Relaxed structures: YSc2Ga2N5

One point defect at a time was put into YSc2Ga2N5: N vacancy (next to 3 Ga and 3 Sc); Y-on-Sc antisite; H interstitial. The perfect cell has 30 atoms. Its lattice was held, and the atoms relaxed.

A neutral N vacancy (next to 3 Ga and 3 Sc) in YSc2Ga2N5 (R-3m), 30-atom cell, relaxed in PBEsol:
29
Lattice="0 -5.5141 0 -4.7753 -2.757 0 0 1.838 -12.5855" pbc="T T T"
N -3.187 -3.679 -12.566
N 0 -3.673 -12.566
N -1.588 -0.922 -12.566
Sc -3.117 -5.553 -11.339
Sc -1.659 -2.796 -11.339
Sc 0 0.077 -11.338
N -1.593 -4.597 -10.046
N -3.182 -1.839 -10.046
Ga 0 -3.729 -8.848
Ga -3.136 -3.648 -8.847
Ga -1.64 -0.89 -8.847
N -3.189 -5.51 -7.742
N -1.586 -2.753 -7.742
N 0 -0.006 -7.743
Y -1.592 -4.595 -6.258
Y -3.183 -1.838 -6.258
Y 0 -1.837 -6.272
N -3.185 -3.676 -4.885
N 0 -3.674 -4.884
N -1.591 -0.919 -4.885
Ga -3.19 -5.516 -3.692
Ga -1.585 -2.759 -3.692
Ga 0 0.004 -3.692
N -1.59 -4.594 -2.558
N -3.185 -1.837 -2.558
N 0 -1.84 -2.557
Sc -3.183 -3.677 -1.299
Sc -1.592 -0.92 -1.299
Sc 0 -3.677 -1.247

A neutral Y-on-Sc antisite in YSc2Ga2N5 (R-3m), 30-atom cell, relaxed in PBEsol:
30
Lattice="0 -5.5141 0 -4.7753 -2.757 0 0 1.838 -12.5855" pbc="T T T"
Sc -3.184 -5.514 -11.323
Sc -1.592 -2.757 -11.323
Y 0 0 -11.237
N -1.666 -4.552 -10.005
N 0 -1.924 -10.005
N -3.109 -1.795 -10.005
Ga -3.149 -3.696 -8.84
Ga 0 -3.637 -8.84
Ga -1.627 -0.939 -8.84
N -3.183 -5.514 -7.668
N -1.592 -2.757 -7.668
N 0 0.001 -7.727
Y -1.588 -4.597 -6.281
Y -3.188 -1.84 -6.281
Y 0 -1.833 -6.283
N -3.183 -3.678 -4.875
N 0 -3.673 -4.875
N -1.593 -0.921 -4.875
Ga -3.184 -5.514 -3.725
Ga -1.591 -2.757 -3.725
Ga 0 -0.001 -3.72
N -1.591 -4.595 -2.562
N -3.184 -1.838 -2.562
N 0 -1.837 -2.556
Sc -3.179 -3.674 -1.326
Sc 0 -3.681 -1.325
Sc -1.596 -0.917 -1.326
N -3.143 -5.537 -0.042
N 0 -5.468 -0.042
N -1.632 -2.78 -0.042

A neutral H interstitial in YSc2Ga2N5 (R-3m), 30-atom cell, relaxed in PBEsol:
31
Lattice="0 -5.5141 0 -4.7753 -2.757 0 0 1.838 -12.5855" pbc="T T T"
N -3.177 -3.724 -12.55
N -4.762 -0.966 -12.55
N -1.582 -0.961 -12.551
Sc -3.167 -5.563 -11.329
Sc -4.771 -2.806 -11.329
Sc -1.582 -2.812 -11.27
N -1.582 -4.621 -9.956
N -3.145 -1.918 -10.001
N -0.018 -1.918 -10.001
Ga -4.529 -6.588 -8.898
Ga -3.41 -3.831 -8.898
Ga -1.582 -0.83 -8.835
H -1.582 -3.077 -8.549
N -3.182 -5.514 -7.684
N -4.756 -2.757 -7.684
N -1.582 -2.663 -7.603
Y -4.75 -4.58 -6.175
Y -1.582 -4.595 -6.222
Y -3.188 -1.823 -6.175
N -3.157 -3.673 -4.832
N -0.006 -3.673 -4.832
N -1.582 -0.909 -4.84
Ga -3.169 -5.533 -3.633
Ga -4.77 -2.776 -3.633
Ga -1.582 -2.785 -3.642
N -4.764 -4.625 -2.527
N -1.582 -4.629 -2.518
N -3.175 -1.868 -2.527
Sc -4.768 -6.475 -1.242
Sc -3.171 -3.718 -1.242
Sc -1.582 -0.956 -1.243
